Monoclinic BaSr3Cu2Si4O14 from first principles

BaSr3Cu2Si4O14 was built from Ba2CuSi2O7 (P-421m) by replacing 75% of the Ba by Sr in an ordered pattern.

Method
Structure relaxed by HSE06 in a DFT program. Relaxed separately: r2SCAN.

Computing times, on virtual CPUs of a shared AMD EPYC server
Method | k-points | One run
HSE06 | 2×2×3 | 2.5 min on 2 CPUs
r2SCAN | 3×3×4 | 2.6 min on 2 CPUs
r2SCAN0 | 2×2×3 | 4.3 min on 2 CPUs
One run is the wall time to compute the 24-atom cell from scratch, at fixed geometry with those k-points, plus any analysis of its bands, orbitals and charges, which differs between methods. Semilocal runs correct the energies, forces and stresses of HSE06 and r2SCAN0 for a coarse k-mesh, and a single run's time leaves them out.

The HSE06 k-mesh is coarse, which can put its gap about 0.1 eV off. Bulk BaSr3Cu2Si4O14 was computed with parallel spins. At its relaxed geometry under PBEsol, one antiparallel start ends within 15 meV per magnetic atom, so the true order is left open. That test may not hold for HSE06, which finds much larger moments.

Structure
Monoclinic, Cm (No. 8), with a = 11.644 Å, b = 11.478 Å, c = 5.125 Å, β = 90.6°
O 2a (0.9953, 0, 0.846), 2a (0.5048, 0, 0.139), 4b (0.0079, 0.3603, 0.722), 2a (0.8620, 0, 0.272), 2a (0.1234, 0, 0.282), 4b (0.1872, 0.1135, 0.839), 4b (0.3925, 0.1957, 0.165), 4b (0.3037, 0.3868, 0.820), 4b (0.1162, 0.3065, 0.184)
Si 4b (0.0057, 0.3621, 0.034), 2a (0.8610, 0, 0.959), 2a (0.1284, 0, 0.970)
Cu 4b (0.2504, 0.2508, 0.004)
Sr 4b (0.4986, 0.3341, 0.489), 2a (0.6681, 0, 0.506)
Ba 2a (0.3330, 0, 0.510)

Stability
At 0 K, PBEsol in a DFT program finds no imaginary vibration at the zone centre.

Properties
Band gap (eV): HSE06 gives 3.66, r2SCAN gives 1.10
Formation energy (eV/atom): HSE06 gives −2.709, r2SCAN gives −2.816
Spin moment per atom (μB): HSE06 gives 0.08, r2SCAN gives 0.08
Volume per atom (Å³): HSE06 gives 14.27, r2SCAN gives 14.20

r2SCAN0 typically makes a semiconductor's gap 0.7 eV too wide. The hybrid r2SCAN0 in a DFT program disagrees on the band gap, giving 5.32 eV. PBEsol+DMFT in the program w2dynamics has no result, as its Monte Carlo chains kept copper's hole in too low an orbital.